Tetragonal Hf4V5 from first principles

Hf4V5 was built from Ta4Nb5 (I4/mmm) by replacing Nb by V, then replacing Ta by Hf.

We optimised the atoms and lattice with plane-wave r2SCAN in our DFT code, keeping the symmetry. For comparison we relaxed it with PBEsol (our DFT code) and the machine-learned potential PET-OMat-S.

Computing times, on virtual CPUs of a shared AMD EPYC server
Method | k-points | One run
r2SCAN (our DFT code) | 10×10×10 | 2.6 min on 2 CPUs
r2SCAN (VASP) | 10×10×10 | not given
PBEsol (our DFT code) | 10×10×10 | 1.7 min on 2 CPUs
r2SCAN+D3(BJ) (our DFT code) | 10×10×10 | 2 min on 2 CPUs
r2SCAN-L (VASP) | 10×10×10 | not given
PET-OMat-S | n/a | under 1 s on 1 CPU
One run is the wall time to compute the 9-atom cell from scratch, at fixed geometry with those k-points, plus any analysis of its bands, orbitals and charges, which differs between methods.

r2SCAN tends to overstate a metal's moments. Bulk Hf4V5 was computed with parallel spins. At its relaxed geometry under PBEsol, one antiparallel start ends within 15 meV per magnetic atom, so the true order is left open. That test may not hold for r2SCAN, which finds much larger moments.

Property | r2SCAN | PBEsol | PET-OMat-S
Formation energy (eV/atom) | 0.136 | 0.160 | 0.154
Spin moment per atom (μB) | 1.00 | 0.05 | n/a
Volume per atom (Å³) | 17.72 | 16.61 | 17.46
Bulk modulus (GPa) | n/a | n/a | 112

It has no band gap in r2SCAN, and the states at the Fermi level are mainly V d and Hf d.

At 0 K, PET-OMat-S finds it unstable, with imaginary vibration at the zone centre (down to 31i cm⁻¹). In r2SCAN it is unstable against its elements.

The crystal is tetragonal (I4/mmm). Its primitive cell in JSON:
{"lattice_angstrom": [[0.0, 0.0, -3.2985], [4.9162, -4.9162, -1.6492], [-4.9162, -4.9162, 1.6492]], "species": ["V", "V", "V", "V", "V", "Hf", "Hf", "Hf", "Hf"], "fractional": [[0.0, 0.0, 0.0], [0.6496, 0.3504, 0.6496], [0.3504, 0.6496, 0.3504], [0.0, 0.6496, 0.6496], [0.0, 0.3504, 0.3504], [0.6621, 0.0, 0.3242], [0.3379, 0.0, 0.6758], [0.3379, 0.3242, 0.0], [0.6621, 0.6758, 0.0]]}